Relaxed structures: La2Ni4GaSi3

One point defect at a time was put into La2Ni4GaSi3: Ga-on-Si antisite (4-fold site); Ni vacancy (site 3 of 3); La-on-Ni antisite (site 3 of 3). The perfect cell has 30 atoms. Its lattice was held, and the atoms relaxed.

A neutral Ga-on-Si antisite (4-fold site) in La2Ni4GaSi3 (P-4m2), 30-atom cell, relaxed in r2SCAN:
{"group": "C222", "cell": {"a": 5.801, "b": 17.402, "c": 9.725}, "sites": [["Ga", "2c", 0, 0.5, 0.5], ["Ga", "2d", 0, 0, 0.5], ["Ga", "4h", 0, 0.166, 0.5], ["La", "4k", 0.25, 0.25, 0.7517], ["La", "8l", 0.2495, 0.4165, 0.2478], ["Ni", "2a", 0, 0, 0], ["Ni", "2b", 0, 0.5, 0], ["Ni", "4g", 0, 0.1669, 0], ["Ni", "4g", 0, 0.3336, 0], ["Ni", "4k", 0.25, 0.25, 0.3677], ["Ni", "8l", 0.2402, 0.4136, 0.6361], ["Si", "4h", 0, 0.3316, 0.5], ["Si", "4k", 0.25, 0.25, 0.1192], ["Si", "8l", 0.2493, 0.0833, 0.881]]}

A neutral Ga-on-Si antisite (4-fold site) in La2Ni4GaSi3 (P-4m2), 30-atom cell, relaxed in PBEsol:
{"group": "C222", "cell": {"a": 5.761, "b": 17.283, "c": 9.624}, "sites": [["Ga", "2c", 0, 0.5, 0.5], ["Ga", "2d", 0, 0, 0.5], ["Ga", "4h", 0, 0.1659, 0.5], ["La", "4k", 0.25, 0.25, 0.752], ["La", "8l", 0.2493, 0.4165, 0.2473], ["Ni", "2a", 0, 0, 0], ["Ni", "2b", 0, 0.5, 0], ["Ni", "4g", 0, 0.1671, 0], ["Ni", "4g", 0, 0.3336, 0], ["Ni", "4k", 0.25, 0.25, 0.3671], ["Ni", "8l", 0.2401, 0.4136, 0.6365], ["Si", "4h", 0, 0.3316, 0.5], ["Si", "4k", 0.25, 0.25, 0.1208], ["Si", "8l", 0.249, 0.0833, 0.8799]]}

A neutral Ni vacancy (site 3 of 3) in La2Ni4GaSi3 (P-4m2), 30-atom cell, relaxed in r2SCAN:
29
Lattice="4.1018 4.1018 0 -4.1018 8.2036 0 0 0 9.7252" pbc="T T T"
Ni 0.03 4.163 0.016
Ni 1.993 6.128 0.022
Ni -1.993 10.279 0.022
Ni -0.03 12.244 0.016
Si -2.034 4.098 1.152
Si 2.051 4.102 1.228
Si -2.068 8.207 1.152
La 0 2.051 2.428
La -0.026 6.206 2.39
La 0.026 10.201 2.39
Ni -2.03 4.097 3.576
Ni 2.051 4.102 3.639
Ni -2.072 8.209 3.576
Ga 2.011 2.028 4.843
Si -0.009 4.21 4.78
Ga 2.091 6.176 4.843
Si 0.009 12.197 4.78
Ga -2.051 6.153 4.864
Si 0 8.204 4.869
Ni 0.048 6.145 6.123
Ni -0.048 10.262 6.123
La -2.009 4.08 7.304
La 2.051 4.102 7.293
La -2.093 8.225 7.304
Si -0.007 6.174 8.517
Si 0.007 10.233 8.517
Si 0 2.051 8.845
Ni -2.051 6.153 9.694
Ni 0 8.204 9.703

A neutral Ni vacancy (site 3 of 3) in La2Ni4GaSi3 (P-4m2), 30-atom cell, relaxed in PBEsol:
29
Lattice="4.0736 4.0736 0 -4.0736 8.1471 0 0 0 9.6238" pbc="T T T"
Ni 0.011 4.14 0.005
Ni 1.975 6.108 0.015
Ni -1.975 10.187 0.015
Ni -0.011 12.154 0.005
Si -2.026 4.083 1.166
Si 2.037 4.074 1.2
Si -2.047 8.138 1.166
La 0 2.037 2.362
La -0.01 6.153 2.38
La 0.01 10.141 2.38
Ni -2.02 4.058 3.549
Ni -2.054 8.163 3.549
Ni 2.037 4.074 3.577
Si 0.001 4.14 4.74
Si -0.001 12.154 4.74
Ga 1.913 2.031 4.831
Ga -2.037 6.11 4.817
Ga 2.16 6.117 4.831
Si 0 8.147 4.818
Ni 0.068 6.092 6.041
Ni -0.068 10.202 6.041
La -2 4.059 7.225
La 2.037 4.074 7.249
La -2.073 8.162 7.225
Si -0.012 6.137 8.408
Si 0.012 10.157 8.408
Si 0 2.037 8.702
Ni -2.037 6.11 9.596
Ni 0 8.147 9.607

A neutral La-on-Ni antisite (site 3 of 3) in La2Ni4GaSi3 (P-4m2), 30-atom cell, relaxed in r2SCAN:
30
Lattice="4.1018 4.1018 0 -4.1018 8.2036 0 0 0 9.7252" pbc="T T T"
Ni 2.133 2.135 0.028
Ni 0.083 4.186 0.031
Ni 1.969 6.069 0.028
Ni -0.083 12.221 0.031
Si -1.993 4.042 1.118
Si -2.109 8.263 1.118
Si 2.051 4.102 1.292
La -0.087 6.242 2.255
La 0.087 10.166 2.255
La 0 2.051 2.5
Ni -2.046 4.118 3.528
Ni -2.056 8.188 3.528
Ni 2.051 4.102 3.722
Si -0.081 4.447 4.682
Ga 1.713 6.235 4.683
Ga -1.713 10.172 4.683
Si 0.081 11.96 4.682
Ga -2.051 6.153 4.82
Si 0 8.204 4.835
La 0 2.051 6.237
Ni -0.053 6.199 6.203
Ni 0.053 10.209 6.203
La 2.051 4.102 7.384
La -2.012 8.162 7.37
La 2.012 8.245 7.37
Si -0.023 6.175 8.546
Si 0.023 10.232 8.546
Si 0 2.051 9.056
Ni -2.051 6.153 9.708
Ni 0 8.204 9.71

A neutral La-on-Ni antisite (site 3 of 3) in La2Ni4GaSi3 (P-4m2), 30-atom cell, relaxed in PBEsol:
30
Lattice="4.0736 4.0736 0 -4.0736 8.1471 0 0 0 9.6238" pbc="T T T"
Ni 0.081 4.175 0.026
Ni 1.938 6.029 0.025
Ni -1.938 10.265 0.025
Ni -0.081 12.119 0.026
Si -1.977 4.014 1.11
Si -2.096 8.206 1.11
Si 2.037 4.074 1.295
La -0.082 6.196 2.24
La 0.082 10.099 2.24
La 0 2.037 2.482
Ni -2.041 4.096 3.47
Ni -2.033 8.124 3.47
Ni 2.037 4.074 3.672
Si -0.079 4.386 4.634
Ga 1.74 6.192 4.638
Ga -1.74 10.103 4.638
Si 0.079 11.908 4.634
Ga -2.037 6.11 4.768
Si 0 8.147 4.78
Ni -0.049 6.156 6.123
Ni 0.049 10.138 6.123
La 0 2.037 6.239
La 2.037 4.074 7.31
La -2.01 8.116 7.287
La 2.01 8.179 7.287
Si -0.031 6.142 8.434
Si 0.031 10.152 8.434
Si 0 2.037 9.005
Ni -2.037 6.11 9.604
Ni 0 8.147 9.606
